Computed properties of CsNaSn2Sb2 (P-3m1)

CsNaSn2Sb2 was derived from CsNaCd2Sb2 (P-3m1) by replacing Cd by Sn.

Structure relaxed by r2SCAN in our DFT code. Relaxed separately: the hybrid HSE06 (our DFT code), PBEsol (our DFT code) and the machine-learned potential SevenNet-l3i5.

Computing times, on virtual CPUs of a shared AMD EPYC server
Method | k-points | One run
r2SCAN (our DFT code) | 9×9×4 | 60 s on 1 CPU
PBEsol (our DFT code) | 9×9×4 | 38 s on 1 CPU
LAK (VASP) | 9×9×4 | not given
sX-LDA (VASP) | 5×5×2 | not given
HSE06 (our DFT code) | 9×9×4 | 54 s on 8 CPUs
SevenNet-l3i5 | n/a | under 1 s on 1 CPU
One run is the wall time to compute the 6-atom cell from scratch, at fixed geometry with those k-points, plus any analysis of its bands, orbitals and charges, which differs between methods.

The cell's proportions changed by 27% as it relaxed. HSE06 tends to make a metal's bands too wide and its moments too large, so a GGA is often nearer to measurement. The density of states is a broadened average over interpolated bands, and can be 20% or more from the value at the Fermi level itself.

The crystal is trigonal (P-3m1). Its primitive cell in extended XYZ format, in Å:
6
Lattice="5.4668 0 0 -2.7334 4.7344 0 0 0 8.3305" pbc="T T T"
Na 0 0 4.165
Sn 0 3.156 2.835
Sn 2.733 1.578 5.496
Sb 0 3.156 5.787
Sb 2.733 1.578 2.544
Cs 0 0 0

At 0 K, r2SCAN finds it unstable, with imaginary vibration at the zone centre (down to 92i cm⁻¹), though local-orbital WC in the program SIESTA finds no imaginary vibration at the zone centre.

Formation energy (eV/atom): r2SCAN gives −0.287, HSE06 gives −0.233, PBEsol gives −0.255, SevenNet-l3i5 gives −0.249
Volume per atom (Å³): r2SCAN gives 35.93, HSE06 gives 36.16, PBEsol gives 34.20, SevenNet-l3i5 gives 37.41
Density of states at E_F (states/eV per atom): r2SCAN gives 0.46, HSE06 gives 0.43, PBEsol gives 0.47
Highest phonon at Γ (cm⁻¹): r2SCAN gives 137, HSE06 gives 141, PBEsol gives 143, SevenNet-l3i5 gives 124

It has no band gap in r2SCAN, and the states at the Fermi level are mainly Sn p and Sb p. It has none in HSE06 either.